CsNa2Mn2F7 (I4/mmm)

The starting structure is that of RbK2Mn2F7 (I4/mmm), with K replaced by Na, and Rb replaced by Cs.

Method
VASP relaxed the atoms and the lattice in PBE+U, with PBE PAW potentials (F, Na_pv, Mn_pv, Cs_sv), a 520 eV cutoff, Gaussian smearing of 0.05 eV, U = 3.9 eV on Mn d and 4×4×4 k-points along the computed cell's own vectors. r2SCAN was run once at that geometry, with no U, from the same starting spins. The spins are collinear and spin–orbit coupling is left out, so no moment has an orbital part. An atom's moment is the part within a sphere round it, so the atoms' moments needn't add up to the cell's. In a test, such moments on V to Ni lay typically 0.2 to 0.4 μB from measured ordered moments. In a test, a search of spin orders like the one below ended with antiparallel spins for three in four known antiferromagnets, and with parallel ones for seven in eight ferromagnets.

Computing times, on virtual CPUs of a shared Intel Xeon server
Method | k-points | Work | Runs | Total CPU time
PBE+U (VASP) | 4×4×4 | 1 cell of 24 atoms, relaxed | 8 | 3.9 h
r2SCAN (VASP) | 4×4×4 | 1 cell of 24 atoms, fixed geometry | 1 | 2.2 h
A total includes any relaxation, mostly from another method's geometry, and further runs for band edges, spin states, other properties or references, whose cells and meshes can differ.

A machine-learned potential finds that the relaxed structure, once disturbed, distorts and gains about 21 meV per atom or more. The PBE+U formation energy is against the pure elements, each relaxed by the same method but with no U on Mn. It includes the fitted corrections of Wang et al. (2021) that the Materials Project uses: −0.462 eV for each F and −1.668 eV for each Mn. In a test on known compounds, such values lay typically 0.05 eV per atom from measured enthalpies, and over 0.18 in one case of ten. It doesn't show whether the crystal is stable against other compounds.

Structure
The crystal is tetragonal (I4/mmm). Its 24-atom cell in extended XYZ format, in Å:
24
Lattice="4.2953 4.2953 0 -4.2953 4.2953 0 2.1477 -2.1477 10.3562" pbc="T T T"
F 2.148 4.295 8.061
F 0 2.148 8.061
F 0 4.295 4.304
F 2.148 2.148 6.052
F 0 0 0
F 2.148 4.295 2.295
F 0 2.148 2.295
F 2.148 0 8.061
F 4.295 2.148 8.061
F 0 0 4.304
F -2.148 2.148 6.052
F 0 4.295 0
F -2.148 4.295 2.295
F 0 6.443 2.295
Na 0 4.295 6.47
Na 2.148 2.148 3.886
Na 0 0 6.47
Na -2.148 2.148 3.886
Mn 2.148 2.148 8.101
Mn 0 4.295 2.255
Mn -2.148 2.148 8.101
Mn 0 0 2.255
Cs 2.148 2.148 0
Cs -2.148 2.148 0

Spin moments in μB, in the same order of atoms:
PBE+U: 0.00 0.00 −0.03 0.03 0.00 0.00 0.00 0.00 0.00 0.03 −0.03 0.00 0.00 0.00 0.00 0.00 0.00 0.00 4.65 −4.65 −4.65 4.65 0.00 0.00
r2SCAN: 0.00 0.00 −0.04 0.04 0.00 0.00 0.00 0.00 0.00 0.04 −0.04 0.00 0.00 0.00 0.00 0.00 0.00 0.00 4.59 −4.59 −4.59 4.59 0.00 0.00

Results
Property | Method and value
Net spin moment of the 24-atom cell | PBE+U gives 0.00 μB, r2SCAN gives 0.00 μB
Formation energy | PBE+U gives −2.935 eV/atom
Volume | PBE+U gives 15.92 Å³ per atom

In PBE+U the state given has antiparallel spins that cancel, and a gap at the computed k-points. Its spins started with sizes of 5 μB on Mn. The cell was doubled to hold this order. The crystal was first relaxed from a start with parallel spins, and two other patterns of signs were then tried at that geometry. The lower lay 15 meV per atom of Mn below the first state, so it was relaxed in its turn and is the one given. The first had parallel spins, with a net moment of 20.00 μB for this cell. An order that wasn't tried may lie lower. The relaxation kept the symmetry of the atoms and their starting spins. Any distortions of under 0.02 Å were then averaged out.